Relaxed structures: Hg2GeSiP4

In Hg2GeSiP4, every Hg atom was replaced by Mg or Pb. Each began in the structure of Hg2GeSiP4, and the atoms and the lattice relaxed within its symmetry.

Hg2GeSiP4 (I-4), relaxed in r2SCAN (VASP):
{"group": "I-4", "cell": {"a": 5.691, "c": 10.746}, "sites": [["Ge", "2b", 0, 0, 0.5], ["Hg", "2a", 0, 0, 0], ["Hg", "2d", 0, 0.5, 0.75], ["P", "8g", 0.2118, 0.2564, 0.372], ["Si", "2c", 0, 0.5, 0.25]]}

Hg2GeSiP4 (I-4), relaxed in PBEsol (GPAW):
{"group": "I-4", "cell": {"a": 5.67, "c": 10.775}, "sites": [["Ge", "2b", 0, 0, 0.5], ["Hg", "2a", 0, 0, 0], ["Hg", "2d", 0, 0.5, 0.75], ["P", "8g", 0.2151, 0.2565, 0.3719], ["Si", "2c", 0, 0.5, 0.25]]}

Hg2GeSiP4 (I-4), relaxed in optB88-vdW (VASP):
{"group": "I-4", "cell": {"a": 5.763, "c": 10.867}, "sites": [["Ge", "2b", 0, 0, 0.5], ["Hg", "2a", 0, 0, 0], ["Hg", "2d", 0, 0.5, 0.75], ["P", "8g", 0.2125, 0.2581, 0.3713], ["Si", "2c", 0, 0.5, 0.25]]}

Hg2GeSiP4 (I-4), relaxed in SCAN+rVV10 (VASP):
{"group": "I-4", "cell": {"a": 5.635, "c": 10.744}, "sites": [["Ge", "2b", 0, 0, 0.5], ["Hg", "2a", 0, 0, 0], ["Hg", "2d", 0, 0.5, 0.75], ["P", "8g", 0.215, 0.2564, 0.372], ["Si", "2c", 0, 0.5, 0.25]]}

Mg2GeSiP4 (I-4), relaxed in PBEsol (GPAW):
{"group": "I-4", "cell": {"a": 5.754, "c": 10.333}, "sites": [["Ge", "2b", 0, 0, 0.5], ["Mg", "2a", 0, 0, 0], ["Mg", "2d", 0, 0.5, 0.75], ["P", "8g", 0.2143, 0.2563, 0.3716], ["Si", "2c", 0, 0.5, 0.25]]}

Mg2GeSiP4 (I-4), relaxed in optB88-vdW (VASP):
{"group": "I-4", "cell": {"a": 5.76, "c": 10.539}, "sites": [["Ge", "2b", 0, 0, 0.5], ["Mg", "2a", 0, 0, 0], ["Mg", "2d", 0, 0.5, 0.75], ["P", "8g", 0.2179, 0.2579, 0.3711], ["Si", "2c", 0, 0.5, 0.25]]}

Mg2GeSiP4 (I-4), relaxed in SCAN+rVV10 (VASP):
{"group": "I-4", "cell": {"a": 5.718, "c": 10.367}, "sites": [["Ge", "2b", 0, 0, 0.5], ["Mg", "2a", 0, 0, 0], ["Mg", "2d", 0, 0.5, 0.75], ["P", "8g", 0.2141, 0.2562, 0.3716], ["Si", "2c", 0, 0.5, 0.25]]}

Pb2GeSiP4 (I-4), unstable to distortion according to a learned potential, relaxed in PBEsol (GPAW):
{"group": "I-4", "cell": {"a": 6.747, "c": 7.858}, "sites": [["Ge", "2b", 0, 0, 0.5], ["P", "8g", 0.1766, 0.255, 0.3685], ["Pb", "2a", 0, 0, 0], ["Pb", "2d", 0, 0.5, 0.75], ["Si", "2c", 0, 0.5, 0.25]]}

Pb2GeSiP4 (I-4), unstable to distortion according to a learned potential, relaxed in optB88-vdW (VASP):
{"group": "I-4", "cell": {"a": 6.825, "c": 8.107}, "sites": [["Ge", "2b", 0, 0, 0.5], ["P", "8g", 0.1731, 0.2573, 0.3696], ["Pb", "2a", 0, 0, 0], ["Pb", "2d", 0, 0.5, 0.75], ["Si", "2c", 0, 0.5, 0.25]]}

Pb2GeSiP4 (I-4), unstable to distortion according to a learned potential, relaxed in SCAN+rVV10 (VASP):
{"group": "I-4", "cell": {"a": 6.705, "c": 8.139}, "sites": [["Ge", "2b", 0, 0, 0.5], ["P", "8g", 0.1731, 0.2556, 0.3698], ["Pb", "2a", 0, 0, 0], ["Pb", "2d", 0, 0.5, 0.75], ["Si", "2c", 0, 0.5, 0.25]]}

Pb2GeSiP4 (I-4), held on the lattice of Hg2GeSiP4, relaxed in r2SCAN (VASP):
{"group": "I-4", "cell": {"a": 5.691, "c": 10.747}, "sites": [["Ge", "2b", 0, 0, 0.5], ["P", "8g", 0.1747, 0.2558, 0.3713], ["Pb", "2a", 0, 0, 0], ["Pb", "2d", 0, 0.5, 0.75], ["Si", "2c", 0, 0.5, 0.25]]}

Pb2GeSiP4 (I-4), held on the lattice of Hg2GeSiP4, relaxed in PBEsol (GPAW):
{"group": "I-4", "cell": {"a": 5.67, "c": 10.774}, "sites": [["Ge", "2b", 0, 0, 0.5], ["P", "8g", 0.1803, 0.2565, 0.3709], ["Pb", "2a", 0, 0, 0], ["Pb", "2d", 0, 0.5, 0.75], ["Si", "2c", 0, 0.5, 0.25]]}

Pb2GeSiP4 (I-4), held on the lattice of Hg2GeSiP4, relaxed in optB88-vdW (VASP):
{"group": "I-4", "cell": {"a": 5.763, "c": 10.867}, "sites": [["Ge", "2b", 0, 0, 0.5], ["P", "8g", 0.175, 0.2576, 0.3706], ["Pb", "2a", 0, 0, 0], ["Pb", "2d", 0, 0.5, 0.75], ["Si", "2c", 0, 0.5, 0.25]]}

Pb2GeSiP4 (I-4), held on the lattice of Hg2GeSiP4, relaxed in SCAN+rVV10 (VASP):
{"group": "I-4", "cell": {"a": 5.635, "c": 10.744}, "sites": [["Ge", "2b", 0, 0, 0.5], ["P", "8g", 0.1769, 0.2559, 0.3711], ["Pb", "2a", 0, 0, 0], ["Pb", "2d", 0, 0.5, 0.75], ["Si", "2c", 0, 0.5, 0.25]]}
